Relaxed structures: CaMg3Se4

A uniaxial stress strained CaMg3Se4 along [010]. Positive strain is tensile. Indices refer to the conventional cell of the ordered crystal (Cm). The atoms and the rest of the lattice relaxed, so that the only stress is the imposed one.

CaMg3Se4 (Cm), relaxed in vdW-DF3-opt1 (Quantum ESPRESSO):
{"group": "Cm", "cell": {"a": 15.686, "b": 4.312, "c": 7.557, "beta": 118.67}, "sites": [["Ca", "2a", 0.4954, 0.5, 0.3259], ["Mg", "2a", 0.0018, 0.5, 0.8386], ["Mg", "2a", 0.2431, 0, 0.907], ["Mg", "2a", 0.2551, 0.5, 0.425], ["Se", "2a", 0.192, 0.5, 0.0315], ["Se", "2a", 0.1982, 0, 0.5283], ["Se", "2a", 0.4284, 0, 0.0731], ["Se", "2a", 0.4427, 0.5, 0.6275]]}

CaMg3Se4 (Cm), relaxed in r2SCAN+D3(BJ) (our DFT code):
{"group": "Cm", "cell": {"a": 15.662, "b": 4.303, "c": 7.541, "beta": 118.56}, "sites": [["Ca", "2a", 0.4958, 0.5, 0.3261], ["Mg", "2a", 0.0016, 0.5, 0.8383], ["Mg", "2a", 0.2432, 0, 0.9073], ["Mg", "2a", 0.2553, 0.5, 0.4249], ["Se", "2a", 0.1916, 0.5, 0.0312], ["Se", "2a", 0.199, 0, 0.5291], ["Se", "2a", 0.4279, 0, 0.0719], ["Se", "2a", 0.4425, 0.5, 0.628]]}

CaMg3Se4 (Cm), relaxed in vdW-DF-cx (SIESTA):
{"group": "Cm", "cell": {"a": 15.82, "b": 4.355, "c": 7.626, "beta": 118.66}, "sites": [["Ca", "2a", 0.4964, 0.5, 0.3254], ["Mg", "2a", 0.0004, 0.5, 0.8369], ["Mg", "2a", 0.2432, 0, 0.9083], ["Mg", "2a", 0.2549, 0.5, 0.4249], ["Se", "2a", 0.1913, 0.5, 0.0311], ["Se", "2a", 0.1982, 0, 0.5293], ["Se", "2a", 0.4292, 0, 0.0764], ["Se", "2a", 0.4431, 0.5, 0.6246]]}

CaMg3Se4 (Cm), -1.2% uniaxial strain along [010], relaxed in r2SCAN (our DFT code):
{"group": "Cm", "cell": {"a": 15.833, "b": 4.274, "c": 7.601, "beta": 118.41}, "sites": [["Ca", "2a", 0.4977, 0.5, 0.3277], ["Mg", "2a", 0.0011, 0.5, 0.8379], ["Mg", "2a", 0.2441, 0, 0.9089], ["Mg", "2a", 0.2558, 0.5, 0.4248], ["Se", "2a", 0.1901, 0.5, 0.0312], ["Se", "2a", 0.1992, 0, 0.5315], ["Se", "2a", 0.4274, 0, 0.0706], ["Se", "2a", 0.4415, 0.5, 0.6242]]}

CaMg3Se4 (Cm), -1.2% uniaxial strain along [010], relaxed in PBEsol (our DFT code):
{"group": "Cm", "cell": {"a": 15.699, "b": 4.274, "c": 7.614, "beta": 118.88}, "sites": [["Ca", "2a", 0.4948, 0.5, 0.325], ["Mg", "2a", 0.0021, 0.5, 0.8389], ["Mg", "2a", 0.2428, 0, 0.9066], ["Mg", "2a", 0.2553, 0.5, 0.426], ["Se", "2a", 0.1925, 0.5, 0.0344], ["Se", "2a", 0.1979, 0, 0.5302], ["Se", "2a", 0.4282, 0, 0.0701], ["Se", "2a", 0.4432, 0.5, 0.6256]]}

CaMg3Se4 (Cm), -1.2% uniaxial strain along [010], relaxed in vdW-DF3-opt1 (Quantum ESPRESSO):
{"group": "Cm", "cell": {"a": 15.754, "b": 4.261, "c": 7.585, "beta": 118.58}, "sites": [["Ca", "2a", 0.4966, 0.5, 0.3267], ["Mg", "2a", 0.0018, 0.5, 0.8386], ["Mg", "2a", 0.2434, 0, 0.9079], ["Mg", "2a", 0.2557, 0.5, 0.4253], ["Se", "2a", 0.1911, 0.5, 0.0328], ["Se", "2a", 0.1983, 0, 0.5306], ["Se", "2a", 0.4277, 0, 0.0707], ["Se", "2a", 0.4422, 0.5, 0.6242]]}

CaMg3Se4 (Cm), -1.2% uniaxial strain along [010], relaxed in r2SCAN+D3(BJ) (our DFT code):
{"group": "Cm", "cell": {"a": 15.728, "b": 4.251, "c": 7.569, "beta": 118.49}, "sites": [["Ca", "2a", 0.497, 0.5, 0.327], ["Mg", "2a", 0.0016, 0.5, 0.8384], ["Mg", "2a", 0.2435, 0, 0.9081], ["Mg", "2a", 0.2558, 0.5, 0.4251], ["Se", "2a", 0.1907, 0.5, 0.0325], ["Se", "2a", 0.199, 0, 0.5313], ["Se", "2a", 0.4272, 0, 0.0695], ["Se", "2a", 0.442, 0.5, 0.6248]]}

CaMg3Se4 (Cm), -1.2% uniaxial strain along [010], relaxed in vdW-DF-cx (SIESTA):
{"group": "Cm", "cell": {"a": 15.892, "b": 4.302, "c": 7.659, "beta": 118.62}, "sites": [["Ca", "2a", 0.4972, 0.5, 0.3259], ["Mg", "2a", 0.0007, 0.5, 0.8369], ["Mg", "2a", 0.2438, 0, 0.9094], ["Mg", "2a", 0.2553, 0.5, 0.4255], ["Se", "2a", 0.1906, 0.5, 0.033], ["Se", "2a", 0.1979, 0, 0.5316], ["Se", "2a", 0.4287, 0, 0.0733], ["Se", "2a", 0.4425, 0.5, 0.6211]]}

CaMg3Se4 (Cm), -2.4% uniaxial strain along [010], relaxed in r2SCAN (our DFT code):
{"group": "Cm", "cell": {"a": 15.891, "b": 4.222, "c": 7.633, "beta": 118.39}, "sites": [["Ca", "2a", 0.4984, 0.5, 0.3285], ["Mg", "2a", 0.0012, 0.5, 0.8382], ["Mg", "2a", 0.2445, 0, 0.9095], ["Mg", "2a", 0.2561, 0.5, 0.4249], ["Se", "2a", 0.1895, 0.5, 0.0326], ["Se", "2a", 0.199, 0, 0.5334], ["Se", "2a", 0.427, 0, 0.0683], ["Se", "2a", 0.4411, 0.5, 0.6213]]}

CaMg3Se4 (Cm), -2.4% uniaxial strain along [010], relaxed in PBEsol (our DFT code):
{"group": "Cm", "cell": {"a": 15.777, "b": 4.222, "c": 7.637, "beta": 118.75}, "sites": [["Ca", "2a", 0.4964, 0.5, 0.3262], ["Mg", "2a", 0.002, 0.5, 0.839], ["Mg", "2a", 0.2432, 0, 0.9077], ["Mg", "2a", 0.2559, 0.5, 0.4261], ["Se", "2a", 0.1913, 0.5, 0.0353], ["Se", "2a", 0.198, 0, 0.5324], ["Se", "2a", 0.4274, 0, 0.0679], ["Se", "2a", 0.4425, 0.5, 0.6222]]}

CaMg3Se4 (Cm), -2.4% uniaxial strain along [010], relaxed in vdW-DF3-opt1 (Quantum ESPRESSO):
{"group": "Cm", "cell": {"a": 15.821, "b": 4.209, "c": 7.614, "beta": 118.52}, "sites": [["Ca", "2a", 0.4978, 0.5, 0.3276], ["Mg", "2a", 0.0019, 0.5, 0.8388], ["Mg", "2a", 0.2438, 0, 0.9088], ["Mg", "2a", 0.2561, 0.5, 0.4255], ["Se", "2a", 0.1902, 0.5, 0.0341], ["Se", "2a", 0.1982, 0, 0.5327], ["Se", "2a", 0.4271, 0, 0.0683], ["Se", "2a", 0.4417, 0.5, 0.6209]]}

CaMg3Se4 (Cm), -2.4% uniaxial strain along [010], relaxed in r2SCAN+D3(BJ) (our DFT code):
{"group": "Cm", "cell": {"a": 15.79, "b": 4.199, "c": 7.599, "beta": 118.44}, "sites": [["Ca", "2a", 0.498, 0.5, 0.3279], ["Mg", "2a", 0.0017, 0.5, 0.8386], ["Mg", "2a", 0.2439, 0, 0.9089], ["Mg", "2a", 0.2562, 0.5, 0.4252], ["Se", "2a", 0.1899, 0.5, 0.0338], ["Se", "2a", 0.1989, 0, 0.5335], ["Se", "2a", 0.4267, 0, 0.0673], ["Se", "2a", 0.4415, 0.5, 0.6217]]}

CaMg3Se4 (Cm), -2.4% uniaxial strain along [010], relaxed in vdW-DF-cx (SIESTA):
{"group": "Cm", "cell": {"a": 15.96, "b": 4.25, "c": 7.687, "beta": 118.54}, "sites": [["Ca", "2a", 0.4985, 0.5, 0.3269], ["Mg", "2a", 0.0006, 0.5, 0.8369], ["Mg", "2a", 0.2442, 0, 0.9103], ["Mg", "2a", 0.2558, 0.5, 0.4257], ["Se", "2a", 0.1896, 0.5, 0.0342], ["Se", "2a", 0.198, 0, 0.5338], ["Se", "2a", 0.4281, 0, 0.0711], ["Se", "2a", 0.442, 0.5, 0.6179]]}

CaMg3Se4 (Cm), -3.6% uniaxial strain along [010], relaxed in r2SCAN (our DFT code):
{"group": "Cm", "cell": {"a": 15.949, "b": 4.17, "c": 7.663, "beta": 118.37}, "sites": [["Ca", "2a", 0.4992, 0.5, 0.3293], ["Mg", "2a", 0.0014, 0.5, 0.8385], ["Mg", "2a", 0.2448, 0, 0.9101], ["Mg", "2a", 0.2565, 0.5, 0.4251], ["Se", "2a", 0.189, 0.5, 0.034], ["Se", "2a", 0.1988, 0, 0.5353], ["Se", "2a", 0.4265, 0, 0.066], ["Se", "2a", 0.4406, 0.5, 0.6185]]}

CaMg3Se4 (Cm), -3.6% uniaxial strain along [010], relaxed in PBEsol (our DFT code):
{"group": "Cm", "cell": {"a": 15.846, "b": 4.17, "c": 7.655, "beta": 118.57}, "sites": [["Ca", "2a", 0.4983, 0.5, 0.3272], ["Mg", "2a", 0.0016, 0.5, 0.8386], ["Mg", "2a", 0.2435, 0, 0.9091], ["Mg", "2a", 0.2566, 0.5, 0.4261], ["Se", "2a", 0.1898, 0.5, 0.036], ["Se", "2a", 0.1985, 0, 0.5351], ["Se", "2a", 0.4266, 0, 0.0661], ["Se", "2a", 0.442, 0.5, 0.6185]]}

CaMg3Se4 (Cm), -3.6% uniaxial strain along [010], relaxed in vdW-DF3-opt1 (Quantum ESPRESSO):
{"group": "Cm", "cell": {"a": 15.88, "b": 4.157, "c": 7.645, "beta": 118.48}, "sites": [["Ca", "2a", 0.4986, 0.5, 0.3283], ["Mg", "2a", 0.002, 0.5, 0.8389], ["Mg", "2a", 0.2442, 0, 0.9097], ["Mg", "2a", 0.2565, 0.5, 0.4256], ["Se", "2a", 0.1895, 0.5, 0.0355], ["Se", "2a", 0.1981, 0, 0.5349], ["Se", "2a", 0.4267, 0, 0.0661], ["Se", "2a", 0.4412, 0.5, 0.6178]]}

CaMg3Se4 (Cm), -3.6% uniaxial strain along [010], relaxed in r2SCAN+D3(BJ) (our DFT code):
{"group": "Cm", "cell": {"a": 15.849, "b": 4.148, "c": 7.629, "beta": 118.41}, "sites": [["Ca", "2a", 0.4989, 0.5, 0.3286], ["Mg", "2a", 0.0018, 0.5, 0.8389], ["Mg", "2a", 0.2443, 0, 0.9096], ["Mg", "2a", 0.2566, 0.5, 0.4254], ["Se", "2a", 0.1893, 0.5, 0.0352], ["Se", "2a", 0.1987, 0, 0.5354], ["Se", "2a", 0.4262, 0, 0.065], ["Se", "2a", 0.441, 0.5, 0.6187]]}

CaMg3Se4 (Cm), -3.6% uniaxial strain along [010], relaxed in vdW-DF-cx (SIESTA):
{"group": "Cm", "cell": {"a": 16.022, "b": 4.198, "c": 7.708, "beta": 118.36}, "sites": [["Ca", "2a", 0.0004, 0, 0.3271], ["Mg", "2a", 0.0001, 0.5, 0.836], ["Mg", "2a", 0.2443, 0, 0.9122], ["Mg", "2a", 0.2567, 0.5, 0.4263], ["Se", "2a", 0.188, 0.5, 0.0356], ["Se", "2a", 0.1986, 0, 0.5372], ["Se", "2a", 0.4271, 0, 0.0688], ["Se", "2a", 0.4417, 0.5, 0.6136]]}

CaMg3Se4 (Cm), -3.6% uniaxial strain along [010], other dimensions held, relaxed in r2SCAN (our DFT code):
{"group": "Cm", "cell": {"a": 15.77, "b": 4.17, "c": 7.568, "beta": 118.43}, "sites": [["Ca", "2a", 0.4986, 0.5, 0.3282], ["Mg", "2a", 0.0018, 0.5, 0.839], ["Mg", "2a", 0.2437, 0, 0.909], ["Mg", "2a", 0.2566, 0.5, 0.4255], ["Se", "2a", 0.1896, 0.5, 0.0342], ["Se", "2a", 0.199, 0, 0.5338], ["Se", "2a", 0.4261, 0, 0.0662], ["Se", "2a", 0.4415, 0.5, 0.6209]]}

CaMg3Se4 (Cm), -3.6% uniaxial strain along [010], other dimensions held, relaxed in PBEsol (our DFT code):
{"group": "Cm", "cell": {"a": 15.61, "b": 4.17, "c": 7.595, "beta": 119.04}, "sites": [["Ca", "2a", 0.4939, 0.5, 0.3236], ["Mg", "2a", 0.0039, 0.5, 0.841], ["Mg", "2a", 0.242, 0, 0.9055], ["Mg", "2a", 0.2562, 0.5, 0.4282], ["Se", "2a", 0.1935, 0.5, 0.0396], ["Se", "2a", 0.1966, 0, 0.5315], ["Se", "2a", 0.4269, 0, 0.0639], ["Se", "2a", 0.4438, 0.5, 0.6235]]}

CaMg3Se4 (Cm), -3.6% uniaxial strain along [010], other dimensions held, relaxed in vdW-DF3-opt1 (Quantum ESPRESSO):
{"group": "Cm", "cell": {"a": 15.679, "b": 4.157, "c": 7.561, "beta": 118.7}, "sites": [["Ca", "2a", 0.4967, 0.5, 0.3263], ["Mg", "2a", 0.003, 0.5, 0.8401], ["Mg", "2a", 0.2429, 0, 0.9076], ["Mg", "2a", 0.2565, 0.5, 0.4267], ["Se", "2a", 0.1913, 0.5, 0.0368], ["Se", "2a", 0.1976, 0, 0.5325], ["Se", "2a", 0.4264, 0, 0.0654], ["Se", "2a", 0.4424, 0.5, 0.6214]]}

CaMg3Se4 (Cm), -3.6% uniaxial strain along [010], other dimensions held, relaxed in r2SCAN+D3(BJ) (our DFT code):
{"group": "Cm", "cell": {"a": 15.661, "b": 4.148, "c": 7.542, "beta": 118.58}, "sites": [["Ca", "2a", 0.4974, 0.5, 0.327], ["Mg", "2a", 0.0026, 0.5, 0.8398], ["Mg", "2a", 0.243, 0, 0.908], ["Mg", "2a", 0.2566, 0.5, 0.4261], ["Se", "2a", 0.1906, 0.5, 0.036], ["Se", "2a", 0.1985, 0, 0.5334], ["Se", "2a", 0.4259, 0, 0.0646], ["Se", "2a", 0.4421, 0.5, 0.6217]]}

CaMg3Se4 (Cm), -3.6% uniaxial strain along [010], other dimensions held, relaxed in vdW-DF-cx (SIESTA):
{"group": "Cm", "cell": {"a": 15.822, "b": 4.198, "c": 7.626, "beta": 118.66}, "sites": [["Ca", "2a", 0.4986, 0.5, 0.3253], ["Mg", "2a", 0.001, 0.5, 0.8378], ["Mg", "2a", 0.2425, 0, 0.9096], ["Mg", "2a", 0.2569, 0.5, 0.4274], ["Se", "2a", 0.1897, 0.5, 0.0367], ["Se", "2a", 0.1983, 0, 0.5348], ["Se", "2a", 0.4267, 0, 0.0679], ["Se", "2a", 0.4431, 0.5, 0.6172]]}
